Computed properties of LiBiF6 (P312)

LiBiF6 was derived from NaBiF6 (P312) by replacing Na by Li.

How was it computed?
Structure relaxed by PBEsol in our DFT code. Relaxed separately: the hybrid HSE06 (our DFT code), the machine-learned potential PET-MAD-S 1.6 and r2SCAN (our DFT code).

Computing times, on virtual CPUs of a shared Intel Xeon server
Method | k-points | One run
PBEsol (our DFT code) | 8×8×7 | 46 s on 1 CPU
r2SCAN (our DFT code) | 8×8×7 | 56 s on 1 CPU
MVS (VASP) | 8×8×7 | not given
HISS (our DFT code) | 8×8×7 | 87 s on 6 CPUs
HSE06 (our DFT code) | 8×8×7 | 82 s on 6 CPUs
RPA@r2SCAN (VASP) | n/a | not given
PET-MAD-S 1.6 | n/a | under 1 s on 1 CPU
One run is the wall time to compute the 8-atom cell from scratch, at fixed geometry with those k-points, plus any analysis of its bands, orbitals and charges, which differs between methods. The RPA's time for a cell covers about twenty starts of its program, on the primitive cell and several k-meshes, which count as one run.

Spin-orbit coupling is left out of the properties listed below, though the crystal holds Bi.

Where are the atoms?
The crystal is trigonal, P312 (No. 149), with a = 5.057 Å, c = 4.822 Å. Its sites are F 6l (0.0186, 0.3363, 0.255); Li 1a (0, 0, 0); Bi 1d (1/3, 2/3, 1/2). Li has 6 F at 2.06 Å; Bi has 6 F at 2.02 Å.

What does the calculation predict?
Property | PBEsol | HSE06 | PET-MAD-S 1.6 | r2SCAN
Band gap (eV) | 2.83 | 5.29 | n/a | 3.56
Formation energy (eV/atom) | −2.170 | −2.213 | −2.360 | −2.346
Volume per atom (Å³) | 13.35 | 13.56 | 12.95 | 12.87
Bulk modulus (GPa) | 23 | n/a | 26 | 29
Harmonic-mean electron mass (m_e) | 1.005 | 1.037 | n/a | 1.013
Shear modulus (GPa) | 15 | n/a | 21 | 19
Debye temperature from elasticity (K) | 237 | n/a | 281 | 269
Highest TO phonon at Γ (cm⁻¹) | 536 | 578 | 545 | 556

In PBEsol the gap is indirect; the valence edge is mainly F p; the conduction edge is mainly F p and Bi s.

What has been measured?
A sample of this composition has been made, with a cell that fits R-3 (quoted by Mazej et al., 2007).

What is known of its stability?
At 0 K, PBEsol finds no imaginary vibration at the zone centre. The RPA's numerical error is about 5 meV per atom in a crystal with a clear gap and 15 in one without, or at times three times that, so it doesn't resolve smaller differences. In RPA@r2SCAN (VASP), at the PBEsol geometry and so with some strain energy, this crystal's formation energy from the elements is −2.200 eV/atom.